Computed properties of Sc2GaAlN4 (R3m)

Sc2GaAlN4 was modelled from Sc2InAlN4 (R3m; itself made from ScN by substitution) by replacing In by Ga.

Structure relaxed by PBEsol in the program Quantum ESPRESSO. Relaxed separately: the machine-learned potential PET-MAD-S 1.6 and TPSS (VASP).

Computing times, on virtual CPUs of a shared server
Method | k-points | One run
PBEsol (Quantum ESPRESSO) | 9×9×9 | 2.2 min on 4 CPUs
TPSS (VASP) | 9×9×9 | not given
PET-MAD-S 1.6 | n/a | under 1 s on 1 CPU
One run is the wall time to compute the 8-atom cell from scratch, at fixed geometry with those k-points, plus any analysis of its bands, orbitals and charges, which differs between methods.

A mobility here is the drift mobility that phonons alone allow, with no impurities, defects or alloy disorder; a Hall mobility can be 0.6 to 2 times that. It is from the Boltzmann equation at the PBEsol geometry, with bands fitted to a separate HSE06 run and spin–orbit coupling added. The phonons and couplings are PBE's, but their electric fields are screened by a lower permittivity, from a rule tuned to measured ones. In tests it was 0.7 to 1.1 times the highest measured mobility for the purest crystals (Si, Ge, GaAs and InP), and 0.5 to 3 times it for most others. A change of under about 10% can be numerical.

The crystal is trigonal (R3m). Its primitive cell in extended XYZ format, in Å:
8
Lattice="1.5288 2.6479 0 -1.5288 2.6479 0 0 -1.7653 9.8976" pbc="T T T"
N 0 0 3.773
N 0 3.531 6.034
N 0 1.765 8.653
N 0 1.765 1.353
Al 0 1.765 4.904
Sc 0 0 0.061
Sc 0 0 7.336
Ga 0 3.531 2.528

Property | PBEsol | PET-MAD-S 1.6 | TPSS
Band gap (eV) | 0.67 | n/a | 0.75
Formation energy (eV/atom) | −1.384 | −1.489 | −1.311
Volume per atom (Å³) | 10.02 | 10.03 | 10.26
Electron mobility at 300 K (mean over directions), in cm²/(V s) | 280 | n/a | n/a

In PBEsol the gap is indirect; the valence edge is mainly N p; the conduction edge is mainly Sc d.

At 0 K, PBEsol finds no imaginary vibration at the zone centre.